Relaxed structures: LaTeSe2O

Films of LaTeSe2O with (100) faces were cut to different thicknesses. Each has the bulk's composition, and bare surfaces. Indices refer to the conventional cell of the ordered crystal (P4/nmm). The in-plane lattice was held at the bulk's, and all atoms relaxed.

The (100) surface of LaTeSe2O (P4/nmm), 4.1 Å film, relaxed in r2SCAN (VASP):
10
Lattice="4.1442 0 0 0 13.9347 0 0 0 15.0514" pbc="T T F"
Se 0 2.643 5.141
Te 0 4.818 6.381
O 2.072 13.162 6.92
Se 0 9.224 7.133
La 2.072 1.466 7.322
La 0 12.469 7.729
Se 2.072 4.711 7.919
O 0 0.772 8.132
Te 2.072 9.117 8.67
Se 2.072 11.292 9.91

The (100) surface of LaTeSe2O (P4/nmm), 4.1 Å film, relaxed in PBEsol (VASP):
10
Lattice="4.104 0 0 0 13.727 0 0 0 15.0514" pbc="T T F"
Se 0 2.637 5.213
Te 0 4.826 6.418
O 2.052 12.977 6.907
Se 0 9.053 6.984
La 2.052 1.467 7.364
La 0 12.26 7.687
O 0 0.75 8.145
Se 2.052 4.674 8.068
Te 2.052 8.901 8.633
Se 2.052 11.09 9.838

The (100) surface of LaTeSe2O (P4/nmm), 6.2 Å film, relaxed in r2SCAN (VASP):
15
Lattice="4.1442 0 0 0 13.9347 0 0 0 17.1027" pbc="T T F"
Se 0 2.687 6.412
Te 0 5.168 6.561
Se 0 8.846 6.627
La 0 12.706 6.623
O 2.072 13.679 6.58
La 2.072 1.253 8.551
Se 2.072 5.348 8.551
Te 2.072 8.752 8.551
Se 2.072 11.288 8.551
O 0 13.93 8.551
Te 0 5.168 10.542
Se 0 8.846 10.476
La 0 12.706 10.48
O 2.072 13.679 10.523
Se 0 2.687 10.69

The (100) surface of LaTeSe2O (P4/nmm), 6.2 Å film, relaxed in PBEsol (VASP):
15
Lattice="4.104 0 0 0 13.727 0 0 0 17.1027" pbc="T T F"
Se 0 2.684 6.476
Te 0 5.204 6.57
Se 0 8.475 6.643
O 2.052 13.512 6.595
La 0 12.562 6.65
O 0 0.029 8.551
La 2.052 1.31 8.551
Se 2.052 5.354 8.551
Te 2.052 8.483 8.551
Se 2.052 11.078 8.551
Te 0 5.204 10.532
Se 0 8.475 10.459
La 0 12.562 10.452
O 2.052 13.512 10.507
Se 0 2.684 10.627
